Relaxed structures: Li2RhGa

One point defect at a time was put into Li2RhGa: Li vacancy (next to 4 Ga and 4 Li); Rh-on-Ga antisite; Rh vacancy. The perfect cell has 32 atoms. Its lattice was held, and the atoms relaxed.

Li2RhGa (F-43m), relaxed in r2SCAN (VASP):
{"group": "F-43m", "cell": {"a": 5.937}, "sites": [["Ga", "4d", 0.25, 0.25, 0.75], ["Li", "4b", 0, 0, 0.5], ["Li", "4c", 0.25, 0.25, 0.25], ["Rh", "4a", 0, 0, 0]]}

Li2RhGa (F-43m), relaxed in SCAN+rVV10 (VASP):
{"group": "F-43m", "cell": {"a": 5.892}, "sites": [["Ga", "4d", 0.25, 0.25, 0.75], ["Li", "4b", 0, 0, 0.5], ["Li", "4c", 0.25, 0.25, 0.25], ["Rh", "4a", 0, 0, 0]]}

A neutral Li vacancy (next to 4 Ga and 4 Li) in Li2RhGa (F-43m), 32-atom cell, relaxed in r2SCAN (VASP):
{"group": "F-43m", "cell": {"a": 11.874}, "sites": [["Ga", "16e", 0.1238, 0.1238, 0.1238], ["Ga", "16e", 0.1279, 0.1279, 0.6279], ["Li", "4c", 0.25, 0.25, 0.25], ["Li", "16e", 0.1228, 0.1228, 0.3772], ["Li", "16e", 0.1373, 0.1373, 0.8627], ["Li", "24f", 0, 0, 0.2469], ["Rh", "4a", 0, 0, 0], ["Rh", "4b", 0, 0, 0.5], ["Rh", "24g", 0.0058, 0.25, 0.25]]}

A neutral Li vacancy (next to 4 Ga and 4 Li) in Li2RhGa (F-43m), 32-atom cell, relaxed in LDA (VASP):
{"group": "F-43m", "cell": {"a": 11.705}, "sites": [["Ga", "16e", 0.1236, 0.1236, 0.1236], ["Ga", "16e", 0.1289, 0.1289, 0.6289], ["Li", "4c", 0.25, 0.25, 0.25], ["Li", "16e", 0.1231, 0.1231, 0.3769], ["Li", "16e", 0.1345, 0.1345, 0.8655], ["Li", "24f", 0, 0, 0.2494], ["Rh", "4a", 0, 0, 0], ["Rh", "4b", 0, 0, 0.5], ["Rh", "24g", 0.0054, 0.25, 0.25]]}

A neutral Rh-on-Ga antisite in Li2RhGa (F-43m), 32-atom cell, relaxed in r2SCAN (VASP):
{"group": "F-43m", "cell": {"a": 11.874}, "sites": [["Ga", "4c", 0.25, 0.25, 0.25], ["Ga", "24f", 0, 0, 0.2501], ["Li", "4a", 0, 0, 0], ["Li", "4b", 0, 0, 0.5], ["Li", "16e", 0.1256, 0.1256, 0.8744], ["Li", "16e", 0.1261, 0.1261, 0.3739], ["Li", "24g", 0.0037, 0.25, 0.75], ["Rh", "4d", 0.25, 0.25, 0.75], ["Rh", "16e", 0.1237, 0.1237, 0.6237], ["Rh", "16e", 0.1256, 0.1256, 0.1256]]}

A neutral Rh-on-Ga antisite in Li2RhGa (F-43m), 32-atom cell, relaxed in PBEsol (GPAW):
{"group": "F-43m", "cell": {"a": 11.89}, "sites": [["Ga", "4c", 0.25, 0.25, 0.25], ["Ga", "24f", 0, 0, 0.2499], ["Li", "4a", 0, 0, 0], ["Li", "4b", 0, 0, 0.5], ["Li", "16e", 0.1252, 0.1252, 0.8748], ["Li", "16e", 0.1253, 0.1253, 0.3747], ["Li", "24g", 0.0038, 0.25, 0.75], ["Rh", "4d", 0.25, 0.25, 0.75], ["Rh", "16e", 0.1238, 0.1238, 0.6238], ["Rh", "16e", 0.1257, 0.1257, 0.1257]]}

A neutral Rh-on-Ga antisite in Li2RhGa (F-43m), 32-atom cell, relaxed in LDA (VASP):
{"group": "F-43m", "cell": {"a": 11.705}, "sites": [["Ga", "4c", 0.25, 0.25, 0.25], ["Ga", "24f", 0, 0, 0.2501], ["Li", "4a", 0, 0, 0], ["Li", "4b", 0, 0, 0.5], ["Li", "16e", 0.1249, 0.1249, 0.8751], ["Li", "16e", 0.1254, 0.1254, 0.3746], ["Li", "24g", 0.0036, 0.25, 0.75], ["Rh", "4d", 0.25, 0.25, 0.75], ["Rh", "16e", 0.124, 0.124, 0.624], ["Rh", "16e", 0.1256, 0.1256, 0.1256]]}

A neutral Rh vacancy in Li2RhGa (F-43m), 32-atom cell, relaxed in r2SCAN (VASP):
{"group": "F-43m", "cell": {"a": 11.874}, "sites": [["Ga", "16e", 0.1252, 0.1252, 0.6252], ["Ga", "16e", 0.1324, 0.1324, 0.1324], ["Li", "4c", 0.25, 0.25, 0.25], ["Li", "4d", 0.25, 0.25, 0.75], ["Li", "16e", 0.1145, 0.1145, 0.8855], ["Li", "16e", 0.1257, 0.1257, 0.3743], ["Li", "24f", 0, 0, 0.2547], ["Rh", "4b", 0, 0, 0.5], ["Rh", "24g", 0.0028, 0.25, 0.75]]}

A neutral Rh vacancy in Li2RhGa (F-43m), 32-atom cell, relaxed in PBEsol (GPAW):
{"group": "F-43m", "cell": {"a": 11.89}, "sites": [["Ga", "16e", 0.1255, 0.1255, 0.6255], ["Ga", "16e", 0.1321, 0.1321, 0.1321], ["Li", "4c", 0.25, 0.25, 0.25], ["Li", "4d", 0.25, 0.25, 0.75], ["Li", "16e", 0.1148, 0.1148, 0.8852], ["Li", "16e", 0.1255, 0.1255, 0.3745], ["Li", "24f", 0, 0, 0.2559], ["Rh", "4b", 0, 0, 0.5], ["Rh", "24g", 0.0025, 0.25, 0.75]]}

A neutral Rh vacancy in Li2RhGa (F-43m), 32-atom cell, relaxed in LDA (VASP):
{"group": "F-43m", "cell": {"a": 11.705}, "sites": [["Ga", "16e", 0.1253, 0.1253, 0.6253], ["Ga", "16e", 0.1319, 0.1319, 0.1319], ["Li", "4c", 0.25, 0.25, 0.25], ["Li", "4d", 0.25, 0.25, 0.75], ["Li", "16e", 0.1145, 0.1145, 0.8855], ["Li", "16e", 0.1256, 0.1256, 0.3744], ["Li", "24f", 0, 0, 0.256], ["Rh", "4b", 0, 0, 0.5], ["Rh", "24g", 0.0028, 0.25, 0.75]]}
